Relaxed structures: CaHgSb

Films of CaHgSb with (10-10) faces were cut to different thicknesses. Each has the bulk's composition, and bare surfaces. Indices refer to the conventional cell of the ordered crystal (P-62m). The in-plane lattice was held at the bulk's, and all atoms relaxed.

The (10-10) surface of CaHgSb (P-62m), 6.9 Å film, relaxed in PBEsol (Quantum ESPRESSO):
9
Lattice="4.4207 0 0 0 7.971 0 0 0 18.5673" pbc="T T F"
Ca 2.21 5.619 6.645
Hg 0 3.12 6.807
Sb 0 7.832 7.037
Ca 2.21 0.708 9.284
Sb 2.21 4.005 9.284
Hg 0 5.986 9.284
Sb 0 7.832 11.53
Hg 0 3.12 11.76
Ca 2.21 5.619 11.922

The (10-10) surface of CaHgSb (P-62m), 13.8 Å film, relaxed in PBEsol (Quantum ESPRESSO):
18
Lattice="4.4207 0 0 0 7.971 0 0 0 25.4741" pbc="T T F"
Ca 2.21 5.686 6.874
Hg 0 3.156 6.963
Sb 0 7.869 7.184
Ca 2.21 0.799 9.269
Hg 0 6.04 9.396
Sb 2.21 4.011 9.498
Hg 0 2.828 10.976
Sb 0 7.855 11.684
Ca 2.21 5.597 12.235
Ca 2.21 1.612 13.239
Sb 0 3.87 13.79
Hg 0 6.814 14.498
Sb 2.21 0.025 15.976
Hg 0 2.054 16.078
Ca 2.21 4.784 16.205
Sb 0 3.884 18.29
Hg 0 7.141 18.511
Ca 2.21 1.7 18.6

The (10-10) surface of CaHgSb (P-62m), 20.7 Å film, relaxed in PBEsol (Quantum ESPRESSO):
27
Lattice="4.4207 0 0 0 7.971 0 0 0 32.3809" pbc="T T F"
Ca 2.21 5.9 6.85
Hg 0 3.355 6.929
Sb 0 0.098 7.208
Ca 2.21 0.969 9.295
Sb 2.21 4.201 9.439
Hg 0 6.217 9.408
Hg 0 2.912 10.907
Sb 0 0.016 11.731
Ca 2.21 5.571 12.232
Ca 2.21 1.413 13.518
Sb 0 3.737 13.845
Hg 0 6.646 14.418
Hg 0 1.711 16.19
Ca 2.21 4.343 16.19
Sb 2.21 7.531 16.19
Hg 0 6.646 17.963
Sb 0 3.737 18.535
Ca 2.21 1.413 18.863
Ca 2.21 5.571 20.149
Sb 0 0.016 20.65
Hg 0 2.912 21.474
Sb 2.21 4.201 22.942
Hg 0 6.217 22.973
Ca 2.21 0.969 23.086
Sb 0 0.098 25.173
Hg 0 3.355 25.452
Ca 2.21 5.9 25.531
